WMo3N4 (C2/m)

The starting structure is that of MoN (P6_3/mmc), with 1/4 of the Mo replaced by W in one ordered arrangement.

The geometry is from PBE (420 eV cutoff) under symmetry constraints. Values from the machine-learned potential PET-OMAD-S follow a separate relaxation.

Computing times, on virtual CPUs of a shared Intel Xeon (Granite Rapids) server
Method | k-points | One run
PBE | 14×9×14 | 5.4 min on 1 CPU
PET-OMAD-S | n/a | under 1 s on 1 CPU
One run is the wall time to compute the 8-atom cell from scratch, at fixed geometry with those k-points, plus any analysis of its bands, orbitals and charges, which differs between methods.

A machine-learned potential finds that this structure, once disturbed, distorts and gains at least 11 meV per atom. The density of states is a broadened average over interpolated bands, and can be 20% or more from the value at the Fermi level itself.

The crystal is monoclinic (C2/m). Its primitive cell in JSON:
{"lattice_angstrom": [[-2.8576, 0.0, 0.0], [0.0, -1.9655, 4.5431], [1.4288, 6.2224, 0.0017]], "species": ["N", "N", "N", "N", "Mo", "Mo", "Mo", "W"], "fractional": [[0.3763, 0.7129, 0.7526], [0.1253, 0.7951, 0.2506], [0.8747, 0.2049, 0.7494], [0.6237, 0.2871, 0.2474], [0.7491, 0.7453, 0.4982], [0.2509, 0.2547, 0.5018], [0.5, 0.5, 0.0], [0.0, 0.0, 0.0]]}

At 0 K, PBE finds no imaginary vibration at the zone centre, though PET-OMAD-S finds it unstable, with imaginary vibration at the zone centre (down to 72i cm⁻¹).

Formation energy (eV/atom): PBE gives −0.342, PET-OMAD-S gives −0.571
Volume per atom (Å³): PBE gives 10.10, PET-OMAD-S gives 9.83
Bulk modulus (GPa): PBE gives 356, PET-OMAD-S gives 348
Density of states at E_F (states/eV per atom): PBE gives 0.46
Shear modulus (GPa): PBE gives 228, PET-OMAD-S gives 200
Highest phonon at Γ (cm⁻¹): PBE gives 605, PET-OMAD-S gives 630

It has no band gap in PBE, and the states at the Fermi level are mainly Mo d.